Relaxed structures: KHSeO3

In KHSeO3, every Se atom was replaced by C, S or Te. Each began in the structure of KHSeO3, and the atoms and the lattice relaxed within its symmetry.

KHSeO3 (P-1), relaxed in r2SCAN (VASP):
{"group": "P-1", "cell": {"a": 5.001, "b": 5.72, "c": 6.655, "alpha": 109.73, "beta": 107.03, "gamma": 91.45}, "sites": [["H", "2i", 0.2387, 0.897, 0.4475], ["K", "2i", 0.1398, 0.3609, 0.2758], ["O", "2i", 0.2222, 0.8478, 0.1814], ["O", "2i", 0.261, 0.8878, 0.6], ["O", "2i", 0.3458, 0.3981, 0.7201], ["Se", "2i", 0.4432, 0.1757, 0.8257]]}

KHSeO3 (P-1), relaxed in PBEsol (VASP):
{"group": "P-1", "cell": {"a": 5.079, "b": 5.689, "c": 6.569, "alpha": 109.93, "beta": 107.15, "gamma": 91.92}, "sites": [["H", "2i", 0.2401, 0.8941, 0.4348], ["K", "2i", 0.1365, 0.3596, 0.2765], ["O", "2i", 0.2243, 0.8503, 0.1848], ["O", "2i", 0.2562, 0.8891, 0.5952], ["O", "2i", 0.3534, 0.4071, 0.7262], ["Se", "2i", 0.4444, 0.1763, 0.8269]]}

KHSeO3 (P-1), relaxed in LDA (SIESTA):
{"group": "P-1", "cell": {"a": 4.787, "b": 5.557, "c": 6.381, "alpha": 110.47, "beta": 106.66, "gamma": 91.67}, "sites": [["H", "2i", 0.227, 0.8864, 0.4161], ["K", "2i", 0.1475, 0.3595, 0.2821], ["O", "2i", 0.1952, 0.8475, 0.1819], ["O", "2i", 0.2555, 0.8771, 0.5903], ["O", "2i", 0.3477, 0.4208, 0.735], ["Se", "2i", 0.443, 0.1768, 0.8356]]}

KHCO3 (P-1), relaxed in r2SCAN (VASP):
{"group": "P-1", "cell": {"a": 3.674, "b": 5.624, "c": 7.852, "alpha": 107.65, "beta": 102.75, "gamma": 90.81}, "sites": [["C", "2i", 0.3565, 0.6234, 0.7373], ["H", "2i", 0.0425, 0.7057, 0.5298], ["K", "2i", 0.2081, 0.8243, 0.1688], ["O", "2i", 0.2229, 0.7931, 0.6535], ["O", "2i", 0.2271, 0.3952, 0.661], ["O", "2i", 0.3996, 0.2941, 0.1141]]}

KHCO3 (P-1), relaxed in PBEsol (VASP):
{"group": "P-1", "cell": {"a": 3.684, "b": 5.618, "c": 7.911, "alpha": 71.17, "beta": 77.3, "gamma": 89.35}, "sites": [["C", "2i", 0.3908, 0.6213, 0.2627], ["H", "2i", 0.4917, 0.6994, 0.4786], ["K", "2i", 0.0471, 0.1736, 0.168], ["O", "2i", 0.2932, 0.7025, 0.1121], ["O", "2i", 0.4402, 0.7891, 0.3456], ["O", "2i", 0.4454, 0.3886, 0.3406]]}

KHSO3 (P-1), relaxed in PBEsol (VASP):
{"group": "P-1", "cell": {"a": 4.855, "b": 5.666, "c": 6.416, "alpha": 107.32, "beta": 105.79, "gamma": 90.87}, "sites": [["H", "2i", 0.2534, 0.8982, 0.46], ["K", "2i", 0.138, 0.3412, 0.2478], ["O", "2i", 0.2539, 0.84, 0.2019], ["O", "2i", 0.2703, 0.9135, 0.6283], ["O", "2i", 0.3208, 0.3718, 0.6974], ["S", "2i", 0.4341, 0.1794, 0.8074]]}

KHSO3 (P-1), relaxed in LDA (SIESTA):
{"group": "P-1", "cell": {"a": 4.66, "b": 5.457, "c": 6.13, "alpha": 108.22, "beta": 105.56, "gamma": 91.58}, "sites": [["H", "2i", 0.2414, 0.8889, 0.4326], ["K", "2i", 0.146, 0.3509, 0.2554], ["O", "2i", 0.2356, 0.846, 0.1958], ["O", "2i", 0.2634, 0.8978, 0.6184], ["O", "2i", 0.3227, 0.3799, 0.7144], ["S", "2i", 0.4335, 0.1694, 0.8175]]}

KHTeO3 (P-1), relaxed in PBEsol (VASP):
{"group": "P-1", "cell": {"a": 5.597, "b": 6.519, "c": 6.552, "alpha": 63.28, "beta": 82.67, "gamma": 64.65}, "sites": [["H", "2i", 0.4307, 0.6617, 0.089], ["K", "2i", 0.0729, 0.2901, 0.8203], ["O", "2i", 0.262, 0.8252, 0.8632], ["O", "2i", 0.288, 0.2238, 0.4232], ["O", "2i", 0.4866, 0.422, 0.744], ["Te", "2i", 0.36, 0.7985, 0.5892]]}

KHSO3 (P-1), held on the lattice of KHSeO3, relaxed in r2SCAN (VASP):
{"group": "P-1", "cell": {"a": 5.0, "b": 5.72, "c": 6.655, "alpha": 109.71, "beta": 107.02, "gamma": 91.45}, "sites": [["H", "2i", 0.2501, 0.8979, 0.4633], ["K", "2i", 0.136, 0.3455, 0.2542], ["O", "2i", 0.2595, 0.8374, 0.1909], ["O", "2i", 0.2705, 0.9061, 0.6199], ["O", "2i", 0.3304, 0.3637, 0.6973], ["S", "2i", 0.4373, 0.1807, 0.8065]]}

KHSO3 (P-1), held on the lattice of KHSeO3, relaxed in PBEsol (VASP):
{"group": "P-1", "cell": {"a": 5.078, "b": 5.689, "c": 6.569, "alpha": 109.93, "beta": 107.15, "gamma": 91.92}, "sites": [["H", "2i", 0.2551, 0.8942, 0.4491], ["K", "2i", 0.1326, 0.345, 0.2552], ["O", "2i", 0.261, 0.8423, 0.1964], ["O", "2i", 0.2672, 0.9054, 0.6126], ["O", "2i", 0.3383, 0.3701, 0.7026], ["S", "2i", 0.4381, 0.1774, 0.8055]]}
